Relaxed structures: Mn3WO6

In Mn3WO6, one Mn atom in 12 (site 2 of 3) was replaced by Fe, Ag or Au. All runs used one cell of 40 atoms, in which the atoms and the lattice relaxed.

Mn3WO6 (R3), spin-polarized, relaxed in r2SCAN:
{"group": "R3", "cell": {"a": 5.284, "c": 14.026}, "sites": [["Mn", "3a", 0, 0, 0.0004], ["Mn", "3a", 0, 0, 0.4952], ["Mn", "3a", 0, 0, 0.7757], ["O", "9b", 0.0142, 0.7215, 0.3779], ["O", "9b", 0.0408, 0.3422, 0.885], ["W", "3a", 0, 0, 0.284]]}

Mn3WO6 (R3), spin-polarized, relaxed in r2SCAN+rVV10:
{"group": "R3", "cell": {"a": 5.269, "c": 13.944}, "sites": [["Mn", "3a", 0, 0, 0.0008], ["Mn", "3a", 0, 0, 0.4957], ["Mn", "3a", 0, 0, 0.7761], ["O", "9b", 0.0146, 0.7212, 0.378], ["O", "9b", 0.0402, 0.3407, 0.8845], ["W", "3a", 0, 0, 0.2838]]}

Fe substituting for Mn (site 2 of 3) in Mn3WO6 (R3), 1 in 12, spin-polarized, relaxed in r2SCAN:
{"group": "R3", "cell": {"a": 10.538, "c": 14.007}, "sites": [["Fe", "3a", 0, 0, 0.2237], ["Mn", "3a", 0, 0, 0.5044], ["Mn", "3a", 0, 0, 0.9995], ["Mn", "9b", 0.0004, 0.5, 0.2233], ["Mn", "9b", 0.0007, 0.5, 0.9995], ["Mn", "9b", 0.168, 0.8318, 0.8379], ["O", "9b", 0.0062, 0.1463, 0.6218], ["O", "9b", 0.0082, 0.6473, 0.6227], ["O", "9b", 0.0195, 0.35, 0.1143], ["O", "9b", 0.0206, 0.1951, 0.9551], ["O", "9b", 0.0235, 0.8535, 0.1171], ["O", "9b", 0.1497, 0.6707, 0.1158], ["O", "9b", 0.162, 0.1474, 0.7817], ["O", "9b", 0.1785, 0.4855, 0.9558], ["W", "3a", 0, 0, 0.7161], ["W", "9b", 0.1666, 0.8331, 0.049]]}

Fe substituting for Mn (site 2 of 3) in Mn3WO6 (R3), 1 in 12, spin-polarized, relaxed in PBEsol:
{"group": "R3", "cell": {"a": 10.371, "c": 13.963}, "sites": [["Fe", "3a", 0, 0, 0.2231], ["Mn", "3a", 0, 0, 0.0009], ["Mn", "3a", 0, 0, 0.5055], ["Mn", "9b", 0.0008, 0.5006, 0.2226], ["Mn", "9b", 0.0017, 0.4991, 0.0047], ["Mn", "9b", 0.1674, 0.3363, 0.8393], ["O", "9b", 0.0046, 0.1485, 0.6208], ["O", "9b", 0.0049, 0.6487, 0.6214], ["O", "9b", 0.0159, 0.3486, 0.1141], ["O", "9b", 0.0176, 0.8502, 0.1171], ["O", "9b", 0.0181, 0.191, 0.9538], ["O", "9b", 0.1522, 0.6674, 0.1157], ["O", "9b", 0.165, 0.1521, 0.7822], ["O", "9b", 0.175, 0.4863, 0.9535], ["W", "3a", 0, 0, 0.7153], ["W", "9b", 0.0009, 0.5018, 0.715]]}

Fe substituting for Mn (site 2 of 3) in Mn3WO6 (R3), 1 in 12, spin-polarized, relaxed in r2SCAN+rVV10:
{"group": "R3", "cell": {"a": 10.509, "c": 13.926}, "sites": [["Fe", "3a", 0, 0, 0.2227], ["Mn", "3a", 0, 0, 0.5037], ["Mn", "3a", 0, 0, 0.999], ["Mn", "9b", 0.0004, 0.4999, 0.2229], ["Mn", "9b", 0.0007, 0.5001, 0.9993], ["Mn", "9b", 0.1678, 0.8316, 0.8373], ["O", "9b", 0.0063, 0.1465, 0.6216], ["O", "9b", 0.0084, 0.6477, 0.6227], ["O", "9b", 0.019, 0.3503, 0.1147], ["O", "9b", 0.0203, 0.1951, 0.9549], ["O", "9b", 0.0234, 0.8541, 0.1177], ["O", "9b", 0.1492, 0.67, 0.1163], ["O", "9b", 0.1628, 0.1477, 0.7821], ["O", "9b", 0.1788, 0.4859, 0.9559], ["W", "3a", 0, 0, 0.7162], ["W", "9b", 0.1667, 0.8331, 0.0491]]}

Ag substituting for Mn (site 2 of 3) in Mn3WO6 (R3), 1 in 12, spin-polarized, relaxed in r2SCAN:
{"group": "R3", "cell": {"a": 10.567, "c": 14.238}, "sites": [["Ag", "3a", 0, 0, 0.2388], ["Mn", "3a", 0, 0, 0.0194], ["Mn", "3a", 0, 0, 0.506], ["Mn", "9b", 0.1635, 0.8229, 0.3337], ["Mn", "9b", 0.1637, 0.8285, 0.8389], ["Mn", "9b", 0.1695, 0.34, 0.5604], ["O", "9b", 0.0035, 0.641, 0.617], ["O", "9b", 0.0112, 0.1481, 0.6216], ["O", "9b", 0.0133, 0.8459, 0.1046], ["O", "9b", 0.0151, 0.1739, 0.9594], ["O", "9b", 0.0175, 0.3429, 0.1185], ["O", "9b", 0.1455, 0.4538, 0.9556], ["O", "9b", 0.1528, 0.6739, 0.1109], ["O", "9b", 0.1633, 0.1461, 0.7791], ["W", "3a", 0, 0, 0.7149], ["W", "9b", 0.0002, 0.4949, 0.7157]]}

Ag substituting for Mn (site 2 of 3) in Mn3WO6 (R3), 1 in 12, spin-polarized, relaxed in PBEsol:
{"group": "R3", "cell": {"a": 10.401, "c": 14.181}, "sites": [["Ag", "3a", 0, 0, 0.2362], ["Mn", "3a", 0, 0, 0.0193], ["Mn", "3a", 0, 0, 0.5059], ["Mn", "9b", 0.1632, 0.8209, 0.3375], ["Mn", "9b", 0.1652, 0.8284, 0.8408], ["Mn", "9b", 0.1695, 0.3396, 0.5587], ["O", "9b", 0.0018, 0.6419, 0.6153], ["O", "9b", 0.0083, 0.8436, 0.1033], ["O", "9b", 0.0098, 0.1501, 0.6204], ["O", "9b", 0.0132, 0.1727, 0.9578], ["O", "9b", 0.0134, 0.3406, 0.1196], ["O", "9b", 0.1438, 0.4575, 0.956], ["O", "9b", 0.1536, 0.6706, 0.1117], ["O", "9b", 0.1655, 0.1514, 0.7802], ["W", "3a", 0, 0, 0.7142], ["W", "9b", 0.1614, 0.3335, 0.0485]]}

Ag substituting for Mn (site 2 of 3) in Mn3WO6 (R3), 1 in 12, spin-polarized, relaxed in r2SCAN+rVV10:
{"group": "R3", "cell": {"a": 10.536, "c": 14.14}, "sites": [["Ag", "3a", 0, 0, 0.2397], ["Mn", "3a", 0, 0, 0.0195], ["Mn", "3a", 0, 0, 0.5053], ["Mn", "9b", 0.164, 0.8234, 0.3336], ["Mn", "9b", 0.164, 0.8292, 0.8382], ["Mn", "9b", 0.1695, 0.3398, 0.5595], ["O", "9b", 0.0035, 0.6412, 0.6171], ["O", "9b", 0.0116, 0.1485, 0.6216], ["O", "9b", 0.0133, 0.8464, 0.1054], ["O", "9b", 0.0149, 0.174, 0.9592], ["O", "9b", 0.0175, 0.3442, 0.1186], ["O", "9b", 0.1456, 0.4541, 0.9551], ["O", "9b", 0.1522, 0.673, 0.1116], ["O", "9b", 0.164, 0.1465, 0.7798], ["W", "3a", 0, 0, 0.7152], ["W", "9b", 0.0001, 0.4952, 0.7157]]}

Au substituting for Mn (site 2 of 3) in Mn3WO6 (R3), 1 in 12, spin-polarized, relaxed in r2SCAN:
{"group": "R3", "cell": {"a": 10.588, "c": 14.204}, "sites": [["Au", "3a", 0, 0, 0.2674], ["Mn", "3a", 0, 0, 0.0214], ["Mn", "3a", 0, 0, 0.5032], ["Mn", "9b", 0.164, 0.8228, 0.3327], ["Mn", "9b", 0.1647, 0.8287, 0.8375], ["Mn", "9b", 0.17, 0.3403, 0.5595], ["O", "9b", 0.004, 0.6403, 0.6171], ["O", "9b", 0.0116, 0.1481, 0.6203], ["O", "9b", 0.0138, 0.1726, 0.9599], ["O", "9b", 0.0138, 0.8466, 0.1052], ["O", "9b", 0.0172, 0.3444, 0.116], ["O", "9b", 0.1415, 0.4497, 0.9525], ["O", "9b", 0.1514, 0.6759, 0.1119], ["O", "9b", 0.1626, 0.1465, 0.7782], ["W", "3a", 0, 0, 0.7136], ["W", "9b", 0.0033, 0.4973, 0.7157]]}

Au substituting for Mn (site 2 of 3) in Mn3WO6 (R3), 1 in 12, spin-polarized, relaxed in PBEsol:
{"group": "R3", "cell": {"a": 10.43, "c": 14.12}, "sites": [["Au", "3a", 0, 0, 0.27], ["Mn", "3a", 0, 0, 0.0221], ["Mn", "3a", 0, 0, 0.5018], ["Mn", "9b", 0.1638, 0.8206, 0.3362], ["Mn", "9b", 0.1659, 0.8287, 0.8389], ["Mn", "9b", 0.17, 0.3402, 0.5579], ["O", "9b", 0.003, 0.6414, 0.6156], ["O", "9b", 0.0091, 0.8456, 0.1045], ["O", "9b", 0.0103, 0.15, 0.6187], ["O", "9b", 0.0112, 0.1697, 0.9587], ["O", "9b", 0.0127, 0.3425, 0.1164], ["O", "9b", 0.138, 0.4508, 0.9518], ["O", "9b", 0.1515, 0.673, 0.1131], ["O", "9b", 0.1645, 0.1517, 0.7791], ["W", "3a", 0, 0, 0.7124], ["W", "9b", 0.0038, 0.4975, 0.7154]]}

Au substituting for Mn (site 2 of 3) in Mn3WO6 (R3), 1 in 12, spin-polarized, relaxed in r2SCAN+rVV10:
{"group": "R3", "cell": {"a": 10.56, "c": 14.091}, "sites": [["Au", "3a", 0, 0, 0.2688], ["Mn", "3a", 0, 0, 0.0217], ["Mn", "3a", 0, 0, 0.5021], ["Mn", "9b", 0.1643, 0.8233, 0.3325], ["Mn", "9b", 0.1648, 0.8295, 0.8365], ["Mn", "9b", 0.1698, 0.34, 0.5586], ["O", "9b", 0.0042, 0.6406, 0.6173], ["O", "9b", 0.0118, 0.1484, 0.6201], ["O", "9b", 0.0135, 0.1724, 0.9598], ["O", "9b", 0.0141, 0.8475, 0.1064], ["O", "9b", 0.0172, 0.3462, 0.1159], ["O", "9b", 0.1414, 0.4496, 0.9515], ["O", "9b", 0.1506, 0.6751, 0.113], ["O", "9b", 0.1632, 0.1468, 0.7789], ["W", "3a", 0, 0, 0.7136], ["W", "9b", 0.0033, 0.4977, 0.7158]]}
